Relaxed structures: La4SbSe2S

Films of La4SbSe2S with (110) faces were cut to different thicknesses. Each has the bulk's composition, and bare surfaces. Indices refer to the conventional cell of the ordered crystal (Imma). On the cubic axes of the simpler crystal in which S and Sb aren't told apart, (110) is of the type {100}. The in-plane lattice was held at the bulk's, and all atoms relaxed.

La4SbSe2S (Imma), relaxed in PBEsol:
{"group": "Imma", "cell": {"a": 8.585, "b": 8.633, "c": 12.178}, "sites": [["La", "8h", 0, 0.0098, 0.7451], ["La", "8i", 0.2396, 0.25, 0.5051], ["S", "4d", 0.25, 0.25, 0.75], ["Sb", "4a", 0, 0, 0], ["Se", "4b", 0, 0, 0.5], ["Se", "4c", 0.25, 0.25, 0.25]]}

The (110) surface of La4SbSe2S (Imma), 6.1 Å film, relaxed in r2SCAN:
16
Lattice="8.7386 0.0013 0 -0.0016 8.7386 0 0 0 16.1702" pbc="T T F"
Sb 6.551 6.549 6.243
Se 2.173 2.183 6.271
Se 6.527 2.176 6.454
S 2.169 6.513 6.573
La 0.067 4.336 6.738
La 4.274 4.354 6.696
La 4.249 8.727 6.738
La 0.085 0.006 6.816
La 2.142 2.064 9.355
La 6.551 2.082 9.433
La 2.159 6.637 9.432
La 6.532 6.613 9.474
S 4.372 8.717 9.597
Se 8.711 4.361 9.716
Sb 4.339 4.336 9.928
Se 8.703 8.715 9.899

The (110) surface of La4SbSe2S (Imma), 6.1 Å film, relaxed in PBEsol:
16
Lattice="8.6098 0.0004 0 -0.0025 8.6098 0 0 0 16.1702" pbc="T T F"
Sb 6.45 6.448 6.235
Se 2.136 2.144 6.331
Se 6.441 2.143 6.477
S 2.135 6.429 6.591
La 0.07 4.287 6.746
La 4.208 4.293 6.728
La 4.192 8.595 6.748
La 0.076 8.602 6.807
La 2.124 2.038 9.363
La 6.439 2.046 9.424
La 2.13 6.532 9.422
La 6.432 6.517 9.443
S 4.295 8.59 9.579
Se 8.582 4.285 9.693
Se 8.58 8.591 9.839
Sb 4.277 4.274 9.935

The (110) surface of La4SbSe2S (Imma), 9.1 Å film, relaxed in r2SCAN:
24
Lattice="8.7386 0.0013 0 -0.0016 8.7386 0 0 0 19.2139" pbc="T T F"
Sb 6.542 6.561 6.189
Se 2.164 2.184 6.363
Se 6.54 2.183 6.486
La 4.292 4.376 6.553
S 2.164 6.521 6.58
La 0.036 4.375 6.703
La 0.061 8.72 6.707
La 4.277 8.72 6.796
La 2.159 2.033 9.6
La 6.525 2.026 9.627
Sb 4.344 4.346 9.607
Se 8.714 4.346 9.607
La 2.163 6.666 9.587
La 6.53 6.659 9.614
S 4.343 8.715 9.607
Se 8.713 8.716 9.607
La 4.41 8.711 12.418
La 8.653 4.316 12.511
La 8.626 8.711 12.507
S 6.525 2.17 12.634
La 4.397 4.315 12.661
Se 2.149 6.509 12.728
Se 6.525 6.507 12.851
Sb 2.147 2.131 13.025

The (110) surface of La4SbSe2S (Imma), 9.1 Å film, relaxed in PBEsol:
24
Lattice="8.6098 0.0004 0 -0.0025 8.6098 0 0 0 19.2139" pbc="T T F"
Sb 6.445 6.461 6.243
Se 2.135 2.147 6.42
Se 6.443 2.147 6.523
La 4.22 4.306 6.584
S 2.135 6.435 6.624
La 0.046 4.304 6.742
La 0.062 8.596 6.74
La 4.213 8.595 6.831
La 2.121 2.01 9.598
La 6.436 2.006 9.622
Sb 4.28 4.281 9.607
Se 8.585 4.281 9.607
La 2.124 6.556 9.592
La 6.438 6.552 9.615
S 4.279 8.586 9.607
Se 8.584 8.586 9.607
La 4.344 8.578 12.382
La 8.514 4.258 12.471
La 8.495 8.577 12.474
S 6.425 2.127 12.59
La 4.339 4.256 12.63
Se 2.117 6.416 12.69
Se 6.424 6.416 12.794
Sb 2.114 2.102 12.971

The (110) surface of La4SbSe2S (Imma), 12.2 Å film, relaxed in r2SCAN:
32
Lattice="8.7386 0.0013 0 -0.0016 8.7386 0 0 0 22.2576" pbc="T T F"
Sb 6.547 6.569 6.183
Se 2.165 2.189 6.28
Se 6.55 2.167 6.541
La 4.295 4.37 6.537
S 2.161 6.513 6.581
La 0.04 4.369 6.697
La 0.091 8.714 6.698
La 4.255 8.715 6.79
La 2.166 2.025 9.495
Sb 4.336 4.342 9.591
Se 8.714 4.345 9.613
La 6.522 6.631 9.598
La 2.17 6.658 9.576
S 4.364 8.714 9.628
Se 8.692 8.713 9.627
La 6.521 2.059 9.689
S 6.519 2.129 12.63
Se 2.148 6.518 12.645
Se 6.519 6.539 12.631
La 4.434 8.711 12.569
Sb 2.152 2.157 12.666
La 8.573 4.324 12.681
La 8.6 8.71 12.66
La 4.468 4.328 12.762
La 6.518 2.238 15.468
La 6.517 6.401 15.56
La 2.123 6.453 15.561
La 2.123 2.198 15.72
S 8.719 4.333 15.677
Se 4.325 8.682 15.717
Se 4.304 4.329 15.977
Sb 8.663 8.685 16.075

The (110) surface of La4SbSe2S (Imma), 12.2 Å film, relaxed in PBEsol:
32
Lattice="8.6098 0.0004 0 -0.0025 8.6098 0 0 0 22.2576" pbc="T T F"
Sb 6.45 6.467 6.25
Se 2.137 2.146 6.349
Se 6.45 2.136 6.602
La 4.222 4.301 6.594
S 2.132 6.432 6.657
La 0.05 4.298 6.765
La 0.079 8.594 6.753
La 4.203 8.593 6.851
La 2.125 2.009 9.519
Sb 4.275 4.277 9.614
Se 8.584 4.279 9.64
La 2.127 6.545 9.614
La 6.433 6.532 9.627
S 4.289 8.585 9.649
Se 8.572 8.584 9.641
La 6.434 2.029 9.709
La 4.367 8.574 12.548
Sb 2.12 2.122 12.644
S 6.422 2.107 12.609
La 8.461 4.269 12.644
Se 2.117 6.423 12.617
Se 6.422 6.434 12.616
La 8.473 8.573 12.631
La 4.388 4.273 12.739
La 6.414 2.193 15.406
La 2.097 6.347 15.493
La 6.412 6.316 15.505
S 8.575 4.264 15.601
La 2.096 2.175 15.664
Se 4.259 8.557 15.655
Se 4.25 4.261 15.909
Sb 8.539 8.556 16.008

The (110) surface of La4SbSe2S (Imma), 15.2 Å film, relaxed in r2SCAN:
40
Lattice="8.7386 0.0013 0 -0.0016 8.7386 0 0 0 25.3013" pbc="T T F"
Sb 6.546 6.566 6.15
Se 2.163 2.195 6.267
Se 6.542 2.182 6.484
La 4.294 4.378 6.488
S 2.161 6.513 6.547
La 0.032 4.373 6.69
La 0.072 8.724 6.668
La 4.271 8.723 6.765
La 2.161 2.028 9.461
La 6.518 6.649 9.533
La 2.167 6.664 9.532
La 6.519 2.044 9.609
Sb 4.34 4.346 9.55
Se 8.706 4.353 9.635
S 4.353 8.715 9.622
Se 8.696 8.712 9.597
La 4.411 8.706 12.557
La 8.619 8.706 12.585
Sb 2.148 2.149 12.651
S 6.517 2.149 12.651
La 4.414 4.331 12.716
La 8.622 4.331 12.744
Se 2.147 6.518 12.651
Se 6.516 6.519 12.651
La 6.516 2.255 15.692
Se 4.337 4.325 15.704
S 8.68 4.323 15.679
Se 4.326 8.684 15.666
La 2.135 2.269 15.84
La 2.127 6.372 15.77
La 6.515 6.388 15.768
Sb 8.693 8.691 15.751
La 0.024 4.313 18.536
La 4.222 4.312 18.634
La 4.262 8.663 18.611
Se 6.492 2.117 18.818
S 2.134 6.523 18.755
La 0 8.658 18.814
Se 2.133 2.102 19.035
Sb 6.487 6.471 19.151

The (110) surface of La4SbSe2S (Imma), 15.2 Å film, relaxed in PBEsol:
40
Lattice="8.6098 0.0004 0 -0.0025 8.6098 0 0 0 25.3013" pbc="T T F"
Sb 6.45 6.462 6.251
Se 2.135 2.153 6.362
Se 6.445 2.145 6.576
La 4.221 4.305 6.57
S 2.133 6.429 6.642
La 0.071 8.598 6.733
La 0.044 4.3 6.783
La 4.21 8.596 6.841
La 2.123 2.008 9.509
Sb 4.277 4.28 9.601
La 6.428 6.545 9.594
La 2.126 6.552 9.594
Se 8.573 8.583 9.623
La 6.43 2.019 9.667
Se 8.579 4.285 9.691
S 4.282 8.585 9.659
La 4.35 8.572 12.558
La 8.485 8.572 12.574
Sb 2.116 2.117 12.651
S 6.421 2.117 12.651
La 4.354 4.271 12.727
La 8.49 4.272 12.743
Se 2.115 6.422 12.651
Se 6.42 6.422 12.651
La 6.412 2.215 15.634
S 8.557 4.259 15.642
Se 4.261 8.559 15.61
Se 4.267 4.261 15.678
La 2.103 6.291 15.708
La 6.412 6.299 15.708
Sb 8.563 8.564 15.7
La 2.109 2.226 15.792
La 0.02 4.247 18.46
La 4.186 8.543 18.518
La 4.159 4.245 18.568
Se 6.397 2.089 18.725
S 2.097 6.415 18.659
La 0.008 8.538 18.731
Se 2.097 2.081 18.939
Sb 6.39 6.382 19.05
